Relaxed structures: Sc2TiZnN

In Sc2TiZnN, a fraction x of the Sc atoms was replaced by In. Every composition used one cell of 10 atoms with 4 of these sites, and the atoms and the lattice relaxed.

Sc2TiZnN (P4/mmm), relaxed in BEEF-vdW (VASP):
{"group": "P4/mmm", "cell": {"a": 4.384, "c": 4.162}, "sites": [["N", "1b", 0, 0, 0.5], ["Sc", "2e", 0, 0.5, 0.5], ["Ti", "1a", 0, 0, 0], ["Zn", "1c", 0.5, 0.5, 0]]}

Sc3InTi2Zn2N2 (Fmmm), unstable to distortion according to a learned potential, relaxed in PBEsol (VASP):
{"group": "Fmmm", "cell": {"a": 8.113, "b": 8.626, "c": 8.966}, "sites": [["In", "4b", 0, 0, 0.5], ["N", "8i", 0, 0, 0.2379], ["Sc", "4a", 0, 0, 0], ["Sc", "8c", 0, 0.25, 0.25], ["Ti", "8d", 0.25, 0, 0.25], ["Zn", "8e", 0.25, 0.25, 0]]}

Sc3InTi2Zn2N2 (Fmmm), unstable to distortion according to a learned potential, relaxed in BEEF-vdW (VASP):
{"group": "Fmmm", "cell": {"a": 8.203, "b": 8.749, "c": 9.178}, "sites": [["In", "4b", 0, 0, 0.5], ["N", "8i", 0, 0, 0.2353], ["Sc", "4a", 0, 0, 0], ["Sc", "8c", 0, 0.25, 0.25], ["Ti", "8d", 0.25, 0, 0.25], ["Zn", "8e", 0.25, 0.25, 0]]}

ScInTiZnN (Pmmm), relaxed in r2SCAN (VASP):
{"group": "Pmmm", "cell": {"a": 4.082, "b": 4.295, "c": 4.701}, "sites": [["In", "1d", 0.5, 0, 0.5], ["N", "1b", 0.5, 0, 0], ["Sc", "1f", 0.5, 0.5, 0], ["Ti", "1a", 0, 0, 0], ["Zn", "1g", 0, 0.5, 0.5]]}

ScInTiZnN (Pmmm), relaxed in PBEsol (VASP):
{"group": "Pmmm", "cell": {"a": 4.05, "b": 4.263, "c": 4.665}, "sites": [["In", "1d", 0.5, 0, 0.5], ["N", "1b", 0.5, 0, 0], ["Sc", "1f", 0.5, 0.5, 0], ["Ti", "1a", 0, 0, 0], ["Zn", "1g", 0, 0.5, 0.5]]}

ScInTiZnN (Pmmm), relaxed in BEEF-vdW (VASP):
{"group": "Pmmm", "cell": {"a": 4.097, "b": 4.323, "c": 4.805}, "sites": [["In", "1d", 0.5, 0, 0.5], ["N", "1b", 0.5, 0, 0], ["Sc", "1f", 0.5, 0.5, 0], ["Ti", "1a", 0, 0, 0], ["Zn", "1g", 0, 0.5, 0.5]]}

ScIn3Ti2Zn2N2 (Fmmm), unstable to distortion according to a learned potential, relaxed in PBEsol (VASP):
{"group": "Fmmm", "cell": {"a": 7.913, "b": 8.855, "c": 9.524}, "sites": [["In", "4a", 0, 0, 0], ["In", "8c", 0, 0.25, 0.25], ["N", "8h", 0, 0.2405, 0.5], ["Sc", "4b", 0, 0, 0.5], ["Ti", "8e", 0.25, 0.25, 0], ["Zn", "8d", 0.25, 0, 0.25]]}

In2TiZnN (P4/mmm), relaxed in r2SCAN (VASP):
{"group": "P4/mmm", "cell": {"a": 4.712, "c": 3.985}, "sites": [["In", "2e", 0, 0.5, 0.5], ["N", "1b", 0, 0, 0.5], ["Ti", "1a", 0, 0, 0], ["Zn", "1c", 0.5, 0.5, 0]]}

In2TiZnN (P4/mmm), relaxed in PBEsol (VASP):
{"group": "P4/mmm", "cell": {"a": 4.686, "c": 3.96}, "sites": [["In", "2e", 0, 0.5, 0.5], ["N", "1b", 0, 0, 0.5], ["Ti", "1a", 0, 0, 0], ["Zn", "1c", 0.5, 0.5, 0]]}

In2TiZnN (P4/mmm), relaxed in BEEF-vdW (VASP):
{"group": "P4/mmm", "cell": {"a": 4.984, "c": 3.919}, "sites": [["In", "2e", 0, 0.5, 0.5], ["N", "1b", 0, 0, 0.5], ["Ti", "1a", 0, 0, 0], ["Zn", "1c", 0.5, 0.5, 0]]}
